Trigonal CsRb2TlCl6 from first principles

The starting structure is a calculated one from the Alexandria database (agm004939725).

Our DFT code relaxed the cell in r2SCAN, with our DFT code's soft PAW datasets, plane waves to 500 eV, Gaussian smearing of 0.02 eV. A copy was also relaxed with the hybrid HSE06 (our DFT code) and PBEsol (our DFT code).

Computing times, on virtual CPUs of a shared AMD EPYC server
Method | k-points | One run
r2SCAN (our DFT code) | 4×4×4 | 56 s on 1 CPU
PBEsol (our DFT code) | 4×4×4 | 33 s on 1 CPU
r2SCAN+SOC (our DFT code) | 4×4×4 | 52 s on 2 CPUs
HSE06 (our DFT code) | 2×2×2 | 46 s on 1 CPU
HISS (our DFT code) | 2×2×2 | 49 s on 1 CPU
One run is the wall time to compute the 10-atom cell from scratch, at fixed geometry with those k-points, plus any analysis of its bands, orbitals and charges, which differs between methods. Semilocal runs correct the energies, forces and stresses of HSE06 (our DFT code) and HISS (our DFT code) for a coarse k-mesh, and a single run's time leaves them out.

Spin-orbit coupling is left out of the properties listed below, though the crystal holds Tl. The HSE06 k-mesh is coarse, which can put its gap about 0.05 eV off.

The crystal is trigonal (R3). Its primitive cell in extended XYZ format, in Å:
10
Lattice="4.0148 2.3179 6.7163 -4.0148 2.3179 6.7163 0 -4.6358 6.7163" pbc="T T T"
Cl -2.076 0.119 8.265
Cl 1.141 1.738 8.265
Cl 0.935 -1.857 8.265
Cl -1.332 -1.747 11.284
Cl -0.847 2.027 11.284
Cl 2.179 -0.28 11.284
Rb 0 0 15.87
Rb 0 0 5.591
Cs 0 0 20.133
Tl 0 0 9.871

At 0 K, r2SCAN finds no imaginary vibration at the zone centre, though the machine-learned potential PET-OMat-S finds a vibration that is very soft or unstable.

Band gap (eV): r2SCAN gives 3.05, HSE06 gives 3.91, PBEsol gives 2.66
Formation energy (eV/atom): r2SCAN gives −1.727, HSE06 gives −1.588, PBEsol gives −1.535
Volume per atom (Å³): r2SCAN gives 37.50, HSE06 gives 38.07, PBEsol gives 36.47
Mean static permittivity: r2SCAN gives 5.9, PBEsol gives 6.3
Bulk modulus (GPa): HSE06 gives 14, PBEsol gives 15
Harmonic-mean electron mass (m_e): r2SCAN gives 1.207, HSE06 gives 1.034, PBEsol gives 1.006

In r2SCAN the gap is indirect; the valence edge is mainly Cl p; the conduction edge is mainly Cl p and Tl s. LDA in the program Quantum ESPRESSO disagrees on the volume per atom, giving 33.77 Å³.